Relaxed structures: LaAlSi2

In LaAlSi2, every La atom was replaced by Sr, Y or Lu. Each began in the structure of LaAlSi2, and the atoms and the lattice relaxed within its symmetry.

LaAlSi2 (P-3m1), relaxed in SG4 (VASP):
{"group": "P-3m1", "cell": {"a": 4.145, "c": 11.252}, "sites": [["Al", "2d", "1/3", "2/3", 0.4176], ["La", "2c", 0, 0, 0.1839], ["Si", "2d", "1/3", "2/3", 0.0046], ["Si", "2d", "1/3", "2/3", 0.6446]]}

SrAlSi2 (P-3m1), relaxed in SG4 (VASP):
{"group": "P-3m1", "cell": {"a": 4.094, "c": 12.213}, "sites": [["Al", "2d", "1/3", "2/3", 0.4253], ["Si", "2d", "1/3", "2/3", 0.027], ["Si", "2d", "1/3", "2/3", 0.637], ["Sr", "2c", 0, 0, 0.197]]}

YAlSi2 (P-3m1), relaxed in SG4 (VASP):
{"group": "P-3m1", "cell": {"a": 4.101, "c": 10.474}, "sites": [["Al", "2d", "1/3", "2/3", 0.4119], ["Si", "2d", "1/3", "2/3", 0.006], ["Si", "2d", "1/3", "2/3", 0.6545], ["Y", "2c", 0, 0, 0.1785]]}

LuAlSi2 (P-3m1), relaxed in SG4 (VASP):
{"group": "P-3m1", "cell": {"a": 4.099, "c": 10.055}, "sites": [["Al", "2d", "1/3", "2/3", 0.4074], ["Lu", "2c", 0, 0, 0.1762], ["Si", "2d", "1/3", "2/3", 0.0068], ["Si", "2d", "1/3", "2/3", 0.6599]]}

SrAlSi2 (P-3m1), held on the lattice of LaAlSi2, relaxed in r2SCAN (our DFT code):
{"group": "P-3m1", "cell": {"a": 4.172, "c": 11.536}, "sites": [["Al", "2d", "1/3", "2/3", 0.4203], ["Si", "2d", "1/3", "2/3", 0.0234], ["Si", "2d", "1/3", "2/3", 0.639], ["Sr", "2c", 0, 0, 0.196]]}

SrAlSi2 (P-3m1), held on the lattice of LaAlSi2, relaxed in PBEsol (our DFT code):
{"group": "P-3m1", "cell": {"a": 4.154, "c": 11.289}, "sites": [["Al", "2d", "1/3", "2/3", 0.4178], ["Si", "2d", "1/3", "2/3", 0.0064], ["Si", "2d", "1/3", "2/3", 0.6424], ["Sr", "2c", 0, 0, 0.1925]]}

SrAlSi2 (P-3m1), held on the lattice of LaAlSi2, relaxed in SG4 (VASP):
{"group": "P-3m1", "cell": {"a": 4.145, "c": 11.252}, "sites": [["Al", "2d", "1/3", "2/3", 0.4179], ["Si", "2d", "1/3", "2/3", 0.0042], ["Si", "2d", "1/3", "2/3", 0.6426], ["Sr", "2c", 0, 0, 0.1923]]}
